Relaxed structures: YCuZn

In YCuZn, one Zn atom in 9 was replaced by Li, Al or Cd. All runs used one cell of 27 atoms, in which the atoms and the lattice relaxed.

YCuZn (P31m), relaxed in r2SCAN:
{"group": "P31m", "cell": {"a": 7.029, "c": 3.9}, "sites": [["Cu", "1a", 0, 0, 0.0003], ["Cu", "2b", "1/3", "2/3", 0.4998], ["Y", "3c", 0, 0.5874, 0.9997], ["Zn", "3c", 0, 0.2375, 0.5003]]}

YCuZn (P31m), relaxed in PBEsol:
{"group": "P31m", "cell": {"a": 6.958, "c": 3.862}, "sites": [["Cu", "1a", 0, 0, 0.0002], ["Cu", "2b", "1/3", "2/3", 0.5], ["Y", "3c", 0, 0.5872, 0.9997], ["Zn", "3c", 0, 0.2396, 0.5002]]}

YCuZn (P31m), relaxed in HSE06:
{"group": "P31m", "cell": {"a": 7.103, "c": 3.941}, "sites": [["Cu", "1a", 0, 0, 0.0003], ["Cu", "2b", "1/3", "2/3", 0.4998], ["Y", "3c", 0, 0.5874, 0.9997], ["Zn", "3c", 0, 0.2387, 0.5003]]}

YCuZn (P31m), relaxed in HISS:
{"group": "P31m", "cell": {"a": 7.101, "c": 3.94}, "sites": [["Cu", "1a", 0, 0, 0.0003], ["Cu", "2b", "1/3", "2/3", 0.4998], ["Y", "3c", 0, 0.5873, 0.9997], ["Zn", "3c", 0, 0.2375, 0.5003]]}

Li substituting for Zn in YCuZn (P31m), 1 in 9, relaxed in r2SCAN:
27
Lattice="7.0719 0 3.8978 -3.5356 6.0985 3.8971 -3.5356 -6.0985 3.8971" pbc="T T T"
Cu 0.025 0 0.042
Zn -1.702 0 1.923
Zn 0.833 -1.457 1.97
Zn 0.833 1.457 1.97
Y -1.462 -2.513 3.89
Cu -0.036 0 3.898
Y 2.864 0 3.911
Y -1.462 2.513 3.89
Cu -0.022 -4.056 5.836
Cu 3.526 -2.046 5.845
Zn 0.842 -1.464 5.82
Zn 0.842 1.464 5.82
Cu 3.526 2.046 5.845
Cu -0.022 4.056 5.836
Cu -3.529 -2.035 5.854
Zn -1.679 0 5.872
Cu -3.529 2.035 5.854
Y 2.07 -3.551 7.821
Y -1.454 -2.521 7.778
Y -4.195 0 7.768
Cu 0.073 0 7.754
Y 2.942 0 7.805
Y -1.454 2.521 7.778
Y 2.07 3.551 7.821
Zn 0.841 -1.436 9.746
Li -1.573 0 9.747
Zn 0.841 1.436 9.746

Li substituting for Zn in YCuZn (P31m), 1 in 9, relaxed in PBEsol:
27
Lattice="6.9939 0 3.8617 -3.4971 6.0336 3.8619 -3.4971 -6.0336 3.8619" pbc="T T T"
Cu 0.024 0 0.041
Zn -1.696 0 1.908
Zn 0.83 -1.452 1.953
Zn 0.83 1.452 1.953
Y -1.448 -2.49 3.856
Cu -0.035 0 3.864
Y 2.841 0 3.872
Y -1.448 2.49 3.856
Cu -0.021 -4.011 5.785
Cu -3.493 -2.012 5.8
Cu 3.489 -2.022 5.791
Zn 0.841 -1.458 5.766
Zn -1.679 0 5.815
Zn 0.841 1.458 5.766
Cu -3.493 2.012 5.8
Cu 3.489 2.022 5.791
Cu -0.021 4.011 5.785
Y 2.047 -3.515 7.747
Y -1.441 -2.496 7.708
Y -4.142 0 7.703
Cu 0.063 0 7.684
Y 2.908 0 7.731
Y -1.441 2.496 7.708
Y 2.047 3.515 7.747
Zn 0.836 -1.428 9.658
Li -1.568 0 9.658
Zn 0.836 1.428 9.658

Li substituting for Zn in YCuZn (P31m), 1 in 9, relaxed in HSE06:
27
Lattice="7.1405 0 3.9359 -3.5702 6.1695 3.9358 -3.5702 -6.1695 3.9358" pbc="T T T"
Cu 0.012 0 0.036
Zn 0.844 -1.474 1.99
Zn -1.724 0 1.958
Zn 0.844 1.474 1.99
Y -1.472 -2.543 3.932
Cu -0.033 0 3.94
Y -1.472 2.543 3.932
Y 2.891 0 3.963
Cu -0.016 -4.121 5.889
Cu -3.562 -2.06 5.912
Cu 3.559 -2.069 5.908
Zn 0.854 -1.493 5.878
Zn -1.7 0 5.92
Zn 0.854 1.493 5.878
Cu -3.562 2.06 5.912
Cu 3.559 2.069 5.908
Cu -0.016 4.121 5.889
Y -1.469 -2.563 7.846
Y -4.246 0 7.826
Cu 0.066 0 7.833
Y -1.469 2.563 7.846
Y 2.091 -3.587 7.905
Y 2.965 0 7.886
Y 2.091 3.587 7.905
Zn 0.85 -1.467 9.842
Li -1.59 0 9.837
Zn 0.85 1.467 9.842

Li substituting for Zn in YCuZn (P31m), 1 in 9, relaxed in HISS:
27
Lattice="7.1373 0 3.9406 -3.5688 6.1674 3.9409 -3.5688 -6.1674 3.9409" pbc="T T T"
Cu 0.012 0 0.032
Zn 0.839 -1.462 1.993
Zn -1.712 0 1.962
Zn 0.839 1.462 1.993
Y -1.471 -2.54 3.936
Cu -0.034 0 3.946
Y -1.471 2.54 3.936
Y 2.884 0 3.974
Cu -0.023 -4.119 5.896
Cu -3.559 -2.061 5.92
Cu 3.556 -2.07 5.915
Zn 0.846 -1.486 5.887
Zn -1.684 0 5.928
Zn 0.846 1.486 5.887
Cu -3.559 2.061 5.92
Cu 3.556 2.07 5.915
Cu -0.023 4.119 5.896
Y -4.249 0 7.829
Cu 0.071 0 7.845
Y 2.09 -3.583 7.916
Y -1.47 -2.565 7.856
Y 2.967 0 7.897
Y -1.47 2.565 7.856
Y 2.09 3.583 7.916
Li -1.583 0 9.848
Zn 0.853 -1.463 9.853
Zn 0.853 1.463 9.853

Al substituting for Zn in YCuZn (P31m), 1 in 9, relaxed in r2SCAN:
27
Lattice="7.043 0 3.8872 -3.5214 6.1143 3.8871 -3.5214 -6.1143 3.8871" pbc="T T T"
Zn 0.844 -1.446 1.941
Zn 0.844 1.446 1.941
Zn -1.683 0 1.966
Y -1.448 -2.527 3.896
Cu 0.005 0 3.896
Y 2.903 0 3.907
Cu 7.016 0 3.898
Y -1.448 2.527 3.896
Cu 0.043 -4.119 5.82
Cu -3.53 -2.035 5.832
Cu 3.515 -2.038 5.843
Zn 0.843 -1.468 5.835
Zn -1.688 0 5.815
Zn 0.843 1.468 5.835
Cu -3.53 2.035 5.832
Cu 3.515 2.038 5.843
Cu 0.043 4.119 5.82
Y -1.449 -2.545 7.749
Y -1.449 2.545 7.749
Y 2.069 -3.584 7.793
Y -4.161 0 7.755
Cu -0.017 0 7.752
Y 2.894 0 7.776
Y 2.069 3.584 7.793
Zn 0.815 -1.467 9.714
Al -1.627 0 9.707
Zn 0.815 1.467 9.714

Al substituting for Zn in YCuZn (P31m), 1 in 9, relaxed in PBEsol:
27
Lattice="6.9732 0 3.8545 -3.4868 6.0481 3.8548 -3.4868 -6.0481 3.8548" pbc="T T T"
Zn 0.844 -1.444 1.926
Zn -1.682 0 1.948
Zn 0.844 1.444 1.926
Y -1.435 -2.499 3.862
Cu 0.004 0 3.862
Y 2.874 0 3.874
Cu 6.949 0 3.867
Y -1.435 2.499 3.862
Cu 0.038 -4.068 5.77
Cu -3.495 -2.014 5.784
Cu 3.48 -2.017 5.793
Zn 0.84 -1.465 5.784
Zn -1.686 0 5.77
Zn 0.84 1.465 5.784
Cu -3.495 2.014 5.784
Cu 3.48 2.017 5.793
Cu 0.038 4.068 5.77
Y 2.046 -3.543 7.729
Y -1.434 -2.518 7.684
Y -4.121 0 7.69
Cu -0.013 0 7.688
Y 2.865 0 7.712
Y -1.434 2.518 7.684
Y 2.046 3.543 7.729
Zn 0.817 -1.462 9.635
Al -1.623 0 9.626
Zn 0.817 1.462 9.635

Al substituting for Zn in YCuZn (P31m), 1 in 9, relaxed in HSE06:
27
Lattice="7.1202 0 3.918 -3.5598 6.1853 3.9173 -3.5598 -6.1853 3.9173" pbc="T T T"
Zn 0.858 -1.47 1.953
Zn -1.707 0 1.981
Zn 0.858 1.47 1.953
Y -1.465 -2.557 3.926
Cu 0.008 0 3.927
Y 2.938 0 3.935
Cu 7.096 0 3.918
Y -1.465 2.557 3.926
Cu 0.037 -4.164 5.869
Cu -3.568 -2.06 5.877
Cu 3.556 -2.06 5.886
Zn 0.855 -1.491 5.886
Zn -1.714 0 5.857
Zn 0.855 1.491 5.886
Cu -3.568 2.06 5.877
Cu 3.556 2.06 5.886
Cu 0.037 4.164 5.869
Y 2.093 -3.634 7.846
Y -1.466 -2.57 7.82
Y -4.198 0 7.822
Cu -0.024 0 7.822
Y 2.925 0 7.833
Y -1.466 2.57 7.82
Y 2.093 3.634 7.846
Zn 0.831 -1.493 9.786
Al -1.657 0 9.785
Zn 0.831 1.493 9.786

Al substituting for Zn in YCuZn (P31m), 1 in 9, relaxed in HISS:
27
Lattice="7.1201 0 3.9151 -3.5597 6.1865 3.9144 -3.5597 -6.1865 3.9144" pbc="T T T"
Zn 0.853 -1.463 1.953
Zn -1.699 0 1.98
Zn 0.853 1.463 1.953
Y -1.465 -2.558 3.923
Cu 0.008 0 3.925
Y 2.939 0 3.932
Cu 7.097 0 3.916
Y -1.465 2.558 3.923
Cu 0.036 -4.164 5.865
Cu -3.568 -2.059 5.872
Cu 3.556 -2.061 5.881
Zn 0.851 -1.486 5.882
Zn -1.707 0 5.853
Zn 0.851 1.486 5.882
Cu -3.568 2.059 5.872
Cu 3.556 2.061 5.881
Cu 0.036 4.164 5.865
Y 2.093 -3.634 7.84
Y -1.468 -2.571 7.815
Y -4.197 0 7.817
Cu -0.023 0 7.814
Y 2.928 0 7.826
Y -1.468 2.571 7.815
Y 2.093 3.634 7.84
Zn 0.828 -1.485 9.778
Al -1.65 0 9.778
Zn 0.828 1.485 9.778

Cd substituting for Zn in YCuZn (P31m), 1 in 9, relaxed in r2SCAN:
27
Lattice="7.0934 0 3.9065 -3.5463 6.1022 3.9057 -3.5463 -6.1022 3.9057" pbc="T T T"
Cu 0.045 0 0.059
Zn -1.692 0 1.944
Zn 0.843 -1.464 1.969
Zn 0.843 1.464 1.969
Y -1.466 -2.512 3.905
Cu -0.017 0 3.905
Y 2.877 0 3.937
Y -1.466 2.512 3.905
Zn 0.841 -1.471 5.84
Zn 0.841 1.471 5.84
Cu -0.023 -4.044 5.857
Cu -3.543 -2.026 5.867
Cu 3.549 -2.048 5.853
Zn -1.688 0 5.864
Cu -3.543 2.026 5.867
Cu 3.549 2.048 5.853
Cu -0.023 4.044 5.857
Y 2.088 -3.552 7.838
Y -1.464 -2.533 7.789
Y -4.21 0 7.792
Cu 0.082 0 7.754
Y 2.955 0 7.806
Y -1.464 2.533 7.789
Y 2.088 3.552 7.838
Zn 0.856 -1.45 9.764
Cd -1.701 0 9.765
Zn 0.856 1.45 9.764

Cd substituting for Zn in YCuZn (P31m), 1 in 9, relaxed in PBEsol:
27
Lattice="7.0207 0 3.8672 -3.5102 6.0424 3.8668 -3.5102 -6.0424 3.8668" pbc="T T T"
Cu 0.045 0 0.058
Zn -1.691 0 1.925
Zn 0.841 -1.463 1.95
Zn 0.841 1.463 1.95
Y -1.453 -2.489 3.866
Cu -0.018 0 3.867
Y 2.851 0 3.894
Y -1.453 2.489 3.866
Cu -0.024 -4.003 5.799
Cu -3.509 -2.006 5.809
Cu 3.512 -2.026 5.793
Zn 0.843 -1.468 5.781
Zn -1.687 0 5.807
Zn 0.843 1.468 5.781
Cu -3.509 2.006 5.809
Cu 3.512 2.026 5.793
Cu -0.024 4.003 5.799
Y -1.449 -2.506 7.713
Y -4.164 0 7.718
Cu 0.079 0 7.677
Y 2.924 0 7.727
Y -1.449 2.506 7.713
Y 2.066 -3.519 7.758
Y 2.066 3.519 7.758
Zn 0.852 -1.448 9.668
Cd -1.691 0 9.668
Zn 0.852 1.448 9.668

Cd substituting for Zn in YCuZn (P31m), 1 in 9, relaxed in HSE06:
27
Lattice="7.1661 0 3.9454 -3.5828 6.168 3.9449 -3.5828 -6.168 3.9449" pbc="T T T"
Cu 0.042 0 0.059
Zn 0.857 -1.488 1.988
Zn -1.719 0 1.968
Zn 0.857 1.488 1.988
Y -1.481 -2.539 3.945
Cu -0.015 0 3.941
Y -1.481 2.539 3.945
Y 2.911 0 3.975
Cu -0.02 -4.094 5.915
Cu 3.585 -2.067 5.913
Cu -3.582 -2.049 5.926
Zn 0.855 -1.491 5.898
Zn -1.714 0 5.918
Zn 0.855 1.491 5.898
Cu -3.582 2.049 5.926
Cu 3.585 2.067 5.913
Cu -0.02 4.094 5.915
Cu 0.076 0 7.835
Y 2.108 -3.591 7.915
Y -1.479 -2.562 7.868
Y -4.249 0 7.871
Y 2.982 0 7.885
Y -1.479 2.562 7.868
Y 2.108 3.591 7.915
Zn 0.863 -1.472 9.864
Cd -1.718 0 9.864
Zn 0.863 1.472 9.864

Cd substituting for Zn in YCuZn (P31m), 1 in 9, relaxed in HISS:
27
Lattice="7.1632 0 3.9459 -3.5818 6.1657 3.9461 -3.5818 -6.1657 3.9461" pbc="T T T"
Cu 0.041 0 0.059
Zn 0.852 -1.48 1.989
Zn -1.71 0 1.97
Zn 0.852 1.48 1.989
Y -1.481 -2.537 3.947
Cu -0.016 0 3.942
Y -1.481 2.537 3.947
Y 2.909 0 3.976
Cu -0.019 -4.094 5.916
Cu 3.583 -2.067 5.914
Cu -3.582 -2.048 5.927
Zn 0.849 -1.483 5.899
Zn -1.704 0 5.919
Zn 0.849 1.483 5.899
Cu -3.582 2.048 5.927
Cu 3.583 2.067 5.914
Cu -0.019 4.094 5.916
Cu 0.076 0 7.837
Y 2.106 -3.588 7.916
Y -1.48 -2.562 7.869
Y -4.248 0 7.873
Y 2.982 0 7.887
Y -1.48 2.562 7.869
Y 2.106 3.588 7.916
Zn 0.859 -1.464 9.866
Cd -1.71 0 9.866
Zn 0.859 1.464 9.866
